Computed properties of Hf2CuZn6 (P-3m1)

The starting structure is a calculated one from the Alexandria database (agm003506501).

How was it computed?
The geometry is from r2SCAN (our DFT code, 500 eV cutoff) under symmetry constraints. Single-point runs followed with the hybrid HSE06 (our DFT code). Values from PBEsol (our DFT code) follow a separate relaxation.

Computing times, on virtual CPUs of a shared AMD EPYC server
Method | k-points | One run
r2SCAN (our DFT code) | 7×7×6 | 55 s on 1 CPU
r2SCAN (VASP) | 7×7×6 | not given
PBEsol (our DFT code) | 7×7×6 | 41 s on 1 CPU
r2SCAN+D3(BJ)-ATM+SOC (our DFT code) | 7×7×6 | 71 s on 2 CPUs
HSE06 (our DFT code) | 7×7×6 | 47 s on 8 CPUs
HSE12s (our DFT code) | 7×7×6 | 47 s on 8 CPUs
One run is the wall time to compute the 9-atom cell from scratch, at fixed geometry with those k-points, plus any analysis of its bands, orbitals and charges, which differs between methods.

HSE06 tends to make a metal's bands too wide and its moments too large, so a GGA is often nearer to measurement. The density of states is a broadened average over interpolated bands, and can be 20% or more from the value at the Fermi level itself.

Where are the atoms?
The crystal is trigonal (P-3m1). Its primitive cell in extended XYZ format, in Å:
9
Lattice="5.3504 0 0 -2.6752 4.6335 0 0 0 5.5811" pbc="T T T"
Cu 0 0 0
Zn -1.27 3.822 3.766
Zn 3.945 0.811 1.815
Zn 0 1.622 3.766
Zn 2.675 3.011 1.815
Zn 1.27 3.822 3.766
Zn 1.405 0.811 1.815
Hf 0 3.089 0.7
Hf 2.675 1.545 4.881

What is known of its stability?
At 0 K, PBEsol finds no imaginary vibration at the zone centre, though the machine-learned potential PET-OMat-S finds it unstable, with imaginary vibration in a supercell of 72 atoms (down to 28i cm⁻¹).

What does the calculation predict?
Property | Method and value
Formation energy (eV/atom) | r2SCAN gives −0.171, PBEsol gives −0.160
Volume per atom (Å³) | r2SCAN gives 15.37, PBEsol gives 15.11
Bulk modulus (GPa) | PBEsol gives 119
Density of states at E_F (states/eV per atom) | r2SCAN gives 0.57, HSE06 gives 0.47, PBEsol gives 0.61
Highest phonon at Γ (cm⁻¹) | PBEsol gives 278

It has no band gap in r2SCAN, and the states at the Fermi level are mainly Hf d and Zn p. It has none in HSE06 or HSE12s either.